Crystal record: Ti3VC2P2 (P-3m1)

Ti3VC2P2 was built from Ti3VC2P2 (P3m1) by rearranging the Ti and V atoms into a pattern of space group P-3m1.

Method
The geometry is from r2SCAN (our DFT code, 500 eV cutoff) under symmetry constraints. Single-point runs followed with the hybrid HSE06 (our DFT code). Values from PBEsol (our DFT code) follow a separate relaxation.

Computing times, on virtual CPUs of a shared AMD EPYC server
Method | k-points | One run
r2SCAN (our DFT code) | 11×11×2 | 82 s on 1 CPU
r2SCAN (VASP) | 11×11×2 | not given
PBEsol (our DFT code) | 11×11×2 | 32 s on 1 CPU
TM (VASP) | 11×11×2 | not given
r2SCAN+rVV10 (VASP) | 11×11×2 | not given
HSE06 (our DFT code) | 10×10×2 | 97 s on 8 CPUs
PBEsol+DMFT (w2dynamics) | 12×12×2 | not given
One run is the wall time to compute the 16-atom cell from scratch, at fixed geometry with those k-points, plus any analysis of its bands, orbitals and charges, which differs between methods. DMFT's k-points and times are for primitive cells, which can have fewer atoms, and one run covers its bands and all the iterations of its loop.

The formation energy's elemental references include diamond-cubic C and orthorhombic P. HSE06 tends to make a metal's bands too wide and its moments too large, so a GGA is often nearer to measurement. The density of states is a broadened average over interpolated bands, and can be 20% or more from the value at the Fermi level itself.

Structure
The crystal is trigonal (P-3m1). Its primitive cell in extended XYZ format, in Å:
16
Lattice="3.1548 0 0 -1.5774 2.7321 0 0 0 22.5664" pbc="T T T"
C 1.577 0.911 4.661
C 1.577 0.911 15.778
C 1.577 0.911 10.22
C 1.577 0.911 21.503
P 0 0 7.32
P 0 0 18.633
P 0 1.821 1.807
P 0 1.821 13.119
Ti 0 0 0.109
Ti 0 0 11.379
Ti 0 0 3.522
Ti 0 1.821 16.918
Ti 0 1.821 9.06
Ti 0 1.821 20.33
V 0 0 14.702
V 0 1.821 5.738

Properties
Formation energy (eV/atom): r2SCAN gives −1.084, PBEsol gives −1.045
Volume per atom (Å³): r2SCAN gives 12.16, PBEsol gives 11.83
Bulk modulus (GPa): PBEsol gives 210
Density of states within 0.4 eV of E_F (states/eV per atom): r2SCAN gives 0.43, HSE06 gives 0.33, PBEsol gives 0.44
Shear modulus (GPa): PBEsol gives 118
Debye temperature from elasticity (K): PBEsol gives 711

It has no band gap in r2SCAN, and the states at the Fermi level are mainly Ti d and V d. It has none in HSE06 either. Dynamical mean-field theory (PBEsol+DMFT in w2dynamics; U = 3.7 eV and J = 0.57 eV on Ti d; U = 4.9 eV and J = 0.64 eV on V d; a static U of 2 eV on P p) describes the paramagnet at 600 K. Such results depend on U and J, and some true Mott insulators stay metals. The paramagnet is a Fermi liquid. It has a mass enhancement of 1.1 and no large unscreened d moment.

Stability
At 0 K, PBEsol finds no imaginary vibration at the zone centre.